Monoclinic Ba4TlIn3Sb4 from first principles

Ba4TlIn3Sb4 was modelled from BaTlSb (P63mc) by replacing 75% of the Tl by In in an ordered pattern.

How was it computed?
We optimised the atoms and lattice with plane-wave PBEsol in our DFT code, keeping the symmetry. We then ran the hybrid HSE06 (our DFT code) and AK13 (VASP) on the result. For comparison we relaxed it with r2SCAN (our DFT code).

Computing times, on virtual CPUs of a shared AMD EPYC server
Method | k-points | One run
PBEsol (our DFT code) | 5×5×5 | 2.6 min on 1 CPU
AK13 (VASP) | 5×5×5 | not given
r2SCAN (our DFT code) | 5×5×5 | 82 s on 2 CPUs
HSE06 (our DFT code) | 3×3×3 | 1.9 min on 2 CPUs
One run is the wall time to compute the 12-atom cell from scratch, at fixed geometry with those k-points, plus any analysis of its bands, orbitals and charges, which differs between methods.

Spin-orbit coupling is left out of the properties listed below, though the crystal holds Sb and Tl. AK13 is Armiento and Kümmel's GGA for exchange, whose potential mimics the derivative discontinuity, with no correlation.

Where are the atoms?
The crystal is monoclinic (Cm). Its primitive cell in POSCAR format:
Ba4TlIn3Sb4
1.0
-4.7327 0 0
0 8.1842 -0.0005
2.3664 -4.0914 -11.3165
Sb Ba In Tl
4 4 3 1
Direct
0.8374 0.1708 0.6748
0.3388 0.6716 0.6775
0.0884 0.7528 0.1768
0.588 0.2573 0.176
0.9982 0.3314 0.9964
0.4992 0.8327 0.9983
0.2475 0.911 0.4951
0.7484 0.4184 0.4968
0.8945 0.8951 0.7891
0.3943 0.3932 0.7887
0.6438 0.6428 0.2875
0.1481 0.1495 0.2962

What is known of its stability?
At 0 K, PBEsol finds no imaginary vibration at the zone centre.

What does the calculation predict?
Property | PBEsol | HSE06 | r2SCAN | AK13
Band gap (eV) | 0.31 | 0.54 | 0.55 | 1.08
Formation energy (eV/atom) | −0.685 | n/a | −0.857 | n/a
Volume per atom (Å³) | 36.53 | n/a | 38.23 | n/a
Bulk modulus (GPa) | 33 | n/a | 31 | n/a
Harmonic-mean hole mass (m_e) | 0.31 | n/a | 0.34 | 0.57
Shear modulus (GPa) | 19 | n/a | 19 | n/a
Debye temperature from elasticity (K) | 176 | n/a | 178 | n/a

In PBEsol the gap is indirect; the valence edge is mainly Sb p and In s.